Relaxed structures: CaMgF4

In CaMgF4, every Mg atom was replaced by Zn, Sr, Cd or Pb. Each began in the structure of CaMgF4, and the atoms and the lattice relaxed within its symmetry.

CaZnF4 (P4/mmm), unstable to distortion according to a learned potential, relaxed in PBE (VASP):
{"group": "P4/mmm", "cell": {"a": 3.739, "c": 5.332}, "sites": [["Ca", "1d", 0.5, 0.5, 0.5], ["F", "4i", 0, 0.5, 0.236], ["Zn", "1a", 0, 0, 0]]}

SrCaF4 (P4/mmm), relaxed in PBE (VASP):
{"group": "P4/mmm", "cell": {"a": 4.018, "c": 5.718}, "sites": [["Ca", "1d", 0.5, 0.5, 0.5], ["F", "4i", 0, 0.5, 0.2617], ["Sr", "1a", 0, 0, 0]]}

CaCdF4 (P4/mmm), relaxed in PBE (VASP):
{"group": "P4/mmm", "cell": {"a": 3.893, "c": 5.505}, "sites": [["Ca", "1d", 0.5, 0.5, 0.5], ["Cd", "1a", 0, 0, 0], ["F", "4i", 0, 0.5, 0.2505]]}

CaCdF4 (P4/mmm), held on the lattice of CaMgF4, relaxed in PBE (VASP):
{"group": "P4/mmm", "cell": {"a": 3.704, "c": 5.317}, "sites": [["Ca", "1d", 0.5, 0.5, 0.5], ["Cd", "1a", 0, 0, 0], ["F", "4i", 0, 0.5, 0.2517]]}
